Relaxed structures: MoNi

Films of MoNi with (110) faces were cut to different thicknesses. Each has the bulk's composition, and bare surfaces. Indices refer to the conventional cell of the ordered crystal (P4/mmm). On the cubic axes of the simpler crystal in which Ni and Mo aren't told apart, (110) is of the type {100}. The in-plane lattice was held at the bulk's, and all atoms relaxed.

The (110) surface of MoNi (P4/mmm), 5.5 Å film, relaxed in PBEsol (VASP):
6
Lattice="3.7488 0 0 0 3.6857 0 0 0 16.6867" pbc="T T F"
Mo 0 1.843 6.54
Ni 1.874 0 6.657
Mo 0 0 8.343
Ni 1.874 1.843 8.343
Ni 1.874 0 10.03
Mo 0 1.843 10.146

The (110) surface of MoNi (P4/mmm), 7.4 Å film, relaxed in PBEsol (VASP):
8
Lattice="3.7488 0 0 0 3.6857 0 0 0 18.5301" pbc="T T F"
Mo 0 1.843 6.542
Ni 1.874 0 6.656
Mo 0 0 8.272
Ni 1.874 1.843 8.36
Ni 1.874 0 10.17
Mo 0 1.843 10.259
Ni 1.874 1.843 11.874
Mo 0 0 11.988

The (110) surface of MoNi (P4/mmm), 9.2 Å film, relaxed in PBEsol (VASP):
10
Lattice="3.7488 0 0 0 3.6857 0 0 0 20.3735" pbc="T T F"
Mo 0 1.843 6.546
Ni 1.874 0 6.658
Mo 0 0 8.289
Ni 1.874 1.843 8.374
Ni 1.874 0 10.187
Mo 0 1.843 10.187
Ni 1.874 1.843 12
Mo 0 0 12.085
Ni 1.874 0 13.716
Mo 0 1.843 13.828

The (110) surface of MoNi (P4/mmm), 11.1 Å film, relaxed in PBEsol (VASP):
12
Lattice="3.7488 0 0 0 3.6857 0 0 0 22.2169" pbc="T T F"
Mo 0 1.843 6.54
Ni 1.874 0 6.656
Mo 0 0 8.264
Ni 1.874 1.843 8.379
Ni 1.874 0 10.192
Mo 0 1.843 10.207
Mo 0 0 12.01
Ni 1.874 1.843 12.024
Ni 1.874 0 13.838
Mo 0 1.843 13.953
Ni 1.874 1.843 15.561
Mo 0 0 15.677
